Relaxed structures: Na2TiMoO6

Biaxial strain was applied to Na2TiMoO6 in the (0001) plane. Positive strain is tensile. The atoms and the rest of the lattice relaxed, so that the only stress is the imposed one.

Na2TiMoO6 (R3), relaxed in LDA (CP2K):
{"group": "R3", "cell": {"a": 5.335, "c": 13.203}, "sites": [["Mo", "3a", 0, 0, 0.4998], ["Na", "3a", 0, 0, 0.2476], ["Na", "3a", 0, 0, 0.7441], ["O", "9b", 0.0047, 0.4403, 0.261], ["O", "9b", 0.105, 0.7711, 0.0952], ["Ti", "3a", 0, 0, 0.9961]]}

Na2TiMoO6 (R3), -3% biaxial strain in the (0001) plane, relaxed in PBEsol (GPAW):
{"group": "R3", "cell": {"a": 5.233, "c": 13.7}, "sites": [["Mo", "3a", 0, 0, 0.4992], ["Na", "3a", 0, 0, 0.2408], ["Na", "3a", 0, 0, 0.7367], ["O", "9b", 0.0006, 0.5667, 0.7656], ["O", "9b", 0.0074, 0.4368, 0.2626], ["Ti", "3a", 0, 0, 0.9952]]}

Na2TiMoO6 (R3), -3% biaxial strain in the (0001) plane, relaxed in LDA (CP2K):
{"group": "R3", "cell": {"a": 5.176, "c": 13.52}, "sites": [["Mo", "3a", 0, 0, 0.5008], ["Na", "3a", 0, 0, 0.2424], ["Na", "3a", 0, 0, 0.7385], ["O", "9b", 0.0038, 0.5735, 0.7637], ["O", "9b", 0.0063, 0.4318, 0.2621], ["Ti", "3a", 0, 0, 0.9974]]}

Na2TiMoO6 (R3), -1.5% biaxial strain in the (0001) plane, relaxed in PBEsol (GPAW):
{"group": "R3", "cell": {"a": 5.314, "c": 13.539}, "sites": [["Mo", "3a", 0, 0, 0.5013], ["Na", "3a", 0, 0, 0.2608], ["Na", "3a", 0, 0, 0.7572], ["O", "9b", 0.0017, 0.5627, 0.2352], ["O", "9b", 0.1072, 0.3399, 0.0711], ["Ti", "3a", 0, 0, 0.0055]]}

Na2TiMoO6 (R3), -1.5% biaxial strain in the (0001) plane, relaxed in LDA (CP2K):
{"group": "R3", "cell": {"a": 5.256, "c": 13.349}, "sites": [["Mo", "3a", 0, 0, 0.5003], ["Na", "3a", 0, 0, 0.2451], ["Na", "3a", 0, 0, 0.742], ["O", "9b", 0.0016, 0.5678, 0.7626], ["O", "9b", 0.0055, 0.4356, 0.2614], ["Ti", "3a", 0, 0, 0.9968]]}

Na2TiMoO6 (R3), +1.5% biaxial strain in the (0001) plane, relaxed in PBEsol (GPAW):
{"group": "R3", "cell": {"a": 5.476, "c": 13.287}, "sites": [["Mo", "3a", 0, 0, 0.4978], ["Na", "3a", 0, 0, 0.2452], ["Na", "3a", 0, 0, 0.7418], ["O", "9b", 0.0046, 0.4509, 0.2622], ["O", "9b", 0.1194, 0.7796, 0.0974], ["Ti", "3a", 0, 0, 0.993]]}

Na2TiMoO6 (R3), +1.5% biaxial strain in the (0001) plane, relaxed in LDA (CP2K):
{"group": "R3", "cell": {"a": 5.416, "c": 13.081}, "sites": [["Mo", "3a", 0, 0, 0.4994], ["Na", "3a", 0, 0, 0.2479], ["Na", "3a", 0, 0, 0.7456], ["O", "9b", 0.004, 0.4458, 0.2611], ["O", "9b", 0.1119, 0.776, 0.095], ["Ti", "3a", 0, 0, 0.9954]]}

Na2TiMoO6 (R3), +3% biaxial strain in the (0001) plane, relaxed in PBEsol (GPAW):
{"group": "R3", "cell": {"a": 5.556, "c": 13.191}, "sites": [["Mo", "3a", 0, 0, 0.4974], ["Na", "3a", 0, 0, 0.2457], ["Na", "3a", 0, 0, 0.7423], ["O", "9b", 0.0036, 0.4584, 0.2623], ["O", "9b", 0.1285, 0.7863, 0.0973], ["Ti", "3a", 0, 0, 0.9922]]}

Na2TiMoO6 (R3), +3% biaxial strain in the (0001) plane, relaxed in LDA (CP2K):
{"group": "R3", "cell": {"a": 5.496, "c": 12.977}, "sites": [["Mo", "3a", 0, 0, 0.4989], ["Na", "3a", 0, 0, 0.2481], ["Na", "3a", 0, 0, 0.7465], ["O", "9b", 0.0031, 0.4529, 0.2612], ["O", "9b", 0.1205, 0.7825, 0.0949], ["Ti", "3a", 0, 0, 0.9946]]}

Na2TiMoO6 (R3), +3% biaxial strain in the (0001) plane, other dimensions held, relaxed in PBEsol (GPAW):
{"group": "R3", "cell": {"a": 5.556, "c": 13.398}, "sites": [["Mo", "3a", 0, 0, 0.4973], ["Na", "3a", 0, 0, 0.2443], ["Na", "3a", 0, 0, 0.7402], ["O", "9b", 0.0035, 0.4606, 0.2627], ["O", "9b", 0.1307, 0.7884, 0.0984], ["Ti", "3a", 0, 0, 0.9914]]}

Na2TiMoO6 (R3), +3% biaxial strain in the (0001) plane, other dimensions held, relaxed in LDA (CP2K):
{"group": "R3", "cell": {"a": 5.496, "c": 13.206}, "sites": [["Mo", "3a", 0, 0, 0.4986], ["Na", "3a", 0, 0, 0.2476], ["Na", "3a", 0, 0, 0.7441], ["O", "9b", 0.0031, 0.4566, 0.2615], ["O", "9b", 0.124, 0.7859, 0.0959], ["Ti", "3a", 0, 0, 0.9937]]}
